Relaxed structures: Mn2TeSe

Shear strain was applied to Mn2TeSe between [11-20] and [0001]. The strain is the decrease of the right angle between them, in hundredths of a radian. Indices refer to the conventional cell of the ordered crystal (R-3m). On the cubic axes of the simpler crystal in which Te and Se aren't told apart, [0001] is of the type <111> and [11-20] is of the type <110>. Only the atoms relaxed in the strained cells.

Mn2TeSe (R-3m), +1.5% shear strain between [11-20] and [0001], spin-polarized, relaxed in PBEsol (GPAW):
{"group": "P-1", "cell": {"a": 3.857, "b": 3.857, "c": 6.661, "alpha": 89.59, "beta": 73.6, "gamma": 60.0}, "sites": [["Mn", "2i", 0.0184, 0.741, 0.7219], ["Se", "1f", 0.5, 0, 0.5], ["Te", "1e", 0.5, 0.5, 0]]}

Mn2TeSe (R-3m), +3% shear strain between [11-20] and [0001], spin-polarized, relaxed in PBEsol (GPAW):
{"group": "P-1", "cell": {"a": 3.857, "b": 3.857, "c": 6.634, "alpha": 89.18, "beta": 73.95, "gamma": 60.01}, "sites": [["Mn", "2i", 0.0182, 0.7413, 0.7218], ["Se", "1f", 0.5, 0, 0.5], ["Te", "1e", 0.5, 0.5, 0]]}

Mn2TeSe (R-3m), +4.5% shear strain between [11-20] and [0001], spin-polarized, relaxed in PBEsol (GPAW):
{"group": "P-1", "cell": {"a": 3.857, "b": 3.857, "c": 6.608, "alpha": 88.77, "beta": 74.31, "gamma": 60.01}, "sites": [["Mn", "2i", 0.0176, 0.742, 0.7216], ["Se", "1f", 0.5, 0, 0.5], ["Te", "1e", 0.5, 0.5, 0]]}
